Relaxed structures: Zn2Ge3Sn3O8

In Zn2Ge3Sn3O8, every Sn atom was replaced by Cu or Pb. Each began in the structure of Zn2Ge3Sn3O8, and the atoms and the lattice relaxed within its symmetry.

Zn2Ge3Sn3O8 (P4mm), unstable to distortion according to a learned potential, relaxed in LDA (SIESTA):
{"group": "P4mm", "cell": {"a": 3.767, "c": 16.736}, "sites": [["Ge", "1a", 0, 0, 0.0503], ["Ge", "1a", 0, 0, 0.3145], ["Ge", "1b", 0.5, 0.5, 0.6756], ["O", "2c", 0, 0.5, 0.2568], ["O", "2c", 0, 0.5, 0.5181], ["O", "2c", 0, 0.5, 0.7355], ["O", "2c", 0, 0.5, 0.9932], ["Sn", "1a", 0, 0, 0.8061], ["Sn", "1b", 0.5, 0.5, 0.1858], ["Sn", "1b", 0.5, 0.5, 0.448], ["Zn", "1a", 0, 0, 0.5497], ["Zn", "1b", 0.5, 0.5, 0.9628]]}

Zn2Ge3Cu3O8 (P4mm), spin-polarized, unstable to distortion according to a learned potential, relaxed in LDA (SIESTA) (doubtful: it relaxed to a cell whose proportions differ from the given one's by over 8%):
{"group": "P4mm", "cell": {"a": 3.771, "c": 13.624}, "sites": [["Cu", "1a", 0, 0, 0.7949], ["Cu", "1b", 0.5, 0.5, 0.213], ["Cu", "1b", 0.5, 0.5, 0.478], ["Ge", "1a", 0, 0, 0.0517], ["Ge", "1a", 0, 0, 0.3102], ["Ge", "1b", 0.5, 0.5, 0.6939], ["O", "2c", 0, 0.5, 0.237], ["O", "2c", 0, 0.5, 0.5033], ["O", "2c", 0, 0.5, 0.7674], ["O", "2c", 0, 0.5, 0.9829], ["Zn", "1a", 0, 0, 0.5401], ["Zn", "1b", 0.5, 0.5, 0.9371]]}

Zn2Ge3Pb3O8 (P4mm), unstable to distortion according to a learned potential, relaxed in LDA (SIESTA):
{"group": "P4mm", "cell": {"a": 3.827, "c": 16.775}, "sites": [["Ge", "1a", 0, 0, 0.0449], ["Ge", "1a", 0, 0, 0.3149], ["Ge", "1b", 0.5, 0.5, 0.6722], ["O", "2c", 0, 0.5, 0.2599], ["O", "2c", 0, 0.5, 0.5263], ["O", "2c", 0, 0.5, 0.7312], ["O", "2c", 0, 0.5, 0.9899], ["Pb", "1a", 0, 0, 0.8061], ["Pb", "1b", 0.5, 0.5, 0.183], ["Pb", "1b", 0.5, 0.5, 0.4496], ["Zn", "1a", 0, 0, 0.5538], ["Zn", "1b", 0.5, 0.5, 0.9608]]}

Zn2Ge3Pb3O8 (P4mm), held on the lattice of Zn2Ge3Sn3O8, relaxed in rev-vdW-DF2 (VASP):
{"group": "P4mm", "cell": {"a": 3.806, "c": 17.879}, "sites": [["Ge", "1a", 0, 0, 0.0466], ["Ge", "1a", 0, 0, 0.3103], ["Ge", "1b", 0.5, 0.5, 0.6799], ["O", "2c", 0, 0.5, 0.2576], ["O", "2c", 0, 0.5, 0.5196], ["O", "2c", 0, 0.5, 0.7356], ["O", "2c", 0, 0.5, 0.9944], ["Pb", "1a", 0, 0, 0.8072], ["Pb", "1b", 0.5, 0.5, 0.1845], ["Pb", "1b", 0.5, 0.5, 0.4468], ["Zn", "1a", 0, 0, 0.548], ["Zn", "1b", 0.5, 0.5, 0.9622]]}

Zn2Ge3Pb3O8 (P4mm), held on the lattice of Zn2Ge3Sn3O8, relaxed in LDA (SIESTA):
{"group": "P4mm", "cell": {"a": 3.767, "c": 16.736}, "sites": [["Ge", "1a", 0, 0, 0.0459], ["Ge", "1a", 0, 0, 0.3156], ["Ge", "1b", 0.5, 0.5, 0.6718], ["O", "2c", 0, 0.5, 0.2597], ["O", "2c", 0, 0.5, 0.5265], ["O", "2c", 0, 0.5, 0.7321], ["O", "2c", 0, 0.5, 0.9899], ["Pb", "1a", 0, 0, 0.8085], ["Pb", "1b", 0.5, 0.5, 0.1811], ["Pb", "1b", 0.5, 0.5, 0.4481], ["Zn", "1a", 0, 0, 0.556], ["Zn", "1b", 0.5, 0.5, 0.9567]]}
